Tetragonal Sc4Zn from first principles

The starting structure is a calculated one from the Alexandria database (agm005544282).

The geometry is from r2SCAN (our DFT code, 500 eV cutoff) under symmetry constraints. Single-point runs followed with the hybrid HSE06 (our DFT code). Values from PBEsol (our DFT code) and the machine-learned potential PET-OMat-S follow a separate relaxation.

Computing times, on virtual CPUs of a shared AMD EPYC server
Method | k-points | One run
r2SCAN (our DFT code) | 11×11×11 | 53 s on 1 CPU
r2SCAN (VASP) | 11×11×11 | not given
PBEsol (our DFT code) | 11×11×11 | 44 s on 1 CPU
r2SCAN (our DFT code, second run) | 11×11×11 | 39 s on 1 CPU
HSE06 (our DFT code) | 10×10×10 | 54 s on 12 CPUs
HSE12 (our DFT code) | 10×10×10 | 49 s on 12 CPUs
PET-OMat-S | n/a | under 1 s on 1 CPU
One run is the wall time to compute the 5-atom cell from scratch, at fixed geometry with those k-points, plus any analysis of its bands, orbitals and charges, which differs between methods.

HSE06 tends to make a metal's bands too wide and its moments too large, so a GGA is often nearer to measurement. The density of states is a broadened average over interpolated bands, and can be 20% or more from the value at the Fermi level itself.

The crystal is tetragonal (I4/mmm). Its primitive cell in extended XYZ format, in Å:
5
Lattice="0 -3.2717 0 -3.2717 0 0 1.6358 -1.6358 -10.5598" pbc="T T T"
Sc -1.636 -1.636 -6.441
Sc 0 -3.272 -4.118
Sc -1.636 -1.636 -1.702
Sc 0 -3.272 -8.858
Zn 0 0 0

Property | r2SCAN | HSE06 | PBEsol | PET-OMat-S
Formation energy (eV/atom) | −0.136 | n/a | −0.118 | −0.118
Volume per atom (Å³) | 22.61 | n/a | 21.57 | 22.51
Bulk modulus (GPa) | n/a | n/a | 61 | 56
Density of states at E_F (states/eV per atom) | 1.26 | 0.84 | 1.47 | n/a
Shear modulus (GPa) | n/a | n/a | 33 | 28
Debye temperature from elasticity (K) | n/a | n/a | 354 | 328
Highest phonon at Γ (cm⁻¹) | n/a | n/a | 208 | 196

It has no band gap in r2SCAN, and the states at the Fermi level are mainly Sc d. It has none in HSE06 or HSE12 either.

At 0 K, PBEsol finds no imaginary vibration at the zone centre.